Crystal record: KAl6 (Pm-3m)

This crystal was built from KB6 (Pm-3m) by replacing B by Al.

How was it computed?
We optimised the atoms and lattice with plane-wave r2SCAN in our DFT code, keeping the symmetry. For comparison we relaxed it with the hybrid HSE06 (our DFT code), PBEsol (our DFT code) and the machine-learned potential PET-OMAD-S.

Computing times, on virtual CPUs of a shared AMD EPYC server
Method | k-points | One run
r2SCAN (our DFT code) | 7×7×7 | 19 s on 1 CPU
r2SCAN (VASP) | 7×7×7 | not given
PBEsol (our DFT code) | 7×7×7 | 12 s on 1 CPU
r2SCAN+D3(BJ) (GPAW) | 7×7×7 | not given
HSE06 (our DFT code) | 6×6×6 | 29 s on 4 CPUs
PET-OMAD-S | n/a | under 1 s on 1 CPU
One run is the wall time to compute the 7-atom cell from scratch, at fixed geometry with those k-points, plus any analysis of its bands, orbitals and charges, which differs between methods.

A machine-learned potential finds that this structure, once disturbed, distorts and gains at least 13 meV per atom. HSE06 tends to make a metal's bands too wide and its moments too large, so a GGA is often nearer to measurement. The density of states is a broadened average over interpolated bands, and can be 20% or more from the value at the Fermi level itself.

Where are the atoms?
data_KAl6
_symmetry_space_group_name_H-M 'Pm-3m'
_symmetry_Int_Tables_number 221
_cell_length_a 6.235
_cell_length_b 6.235
_cell_length_c 6.235
_cell_angle_alpha 90
_cell_angle_beta 90
_cell_angle_gamma 90
loop_
_atom_site_label
_atom_site_fract_x
_atom_site_fract_y
_atom_site_fract_z
Al1 0.1998 0.5 0.5
K1 0 0 0

What is known of its stability?
At 0 K, PBEsol finds it unstable, with imaginary vibration at the zone centre (down to 29i cm⁻¹), though N12 in the program VASP finds no imaginary vibration at the zone centre. In r2SCAN it is unstable against its elements.

What does the calculation predict?
Property | r2SCAN | HSE06 | PBEsol | PET-OMAD-S
Formation energy (eV/atom) | 0.293 | 0.308 | 0.397 | 0.398
Volume per atom (Å³) | 34.63 | 34.75 | 34.57 | 33.81
Bulk modulus (GPa) | 32 | 32 | n/a | n/a
Density of states at E_F (states/eV per atom) | 0.56 | 0.43 | 0.61 | n/a
Shear modulus (GPa) | 5 | n/a | n/a | n/a
Highest phonon at Γ (cm⁻¹) | n/a | 520 | 510 | 518

It has no band gap in r2SCAN, and the states at the Fermi level are mainly Al p. It has none in HSE06 either. N12 in the program VASP disagrees on the formation energy, giving 0.562 eV/atom.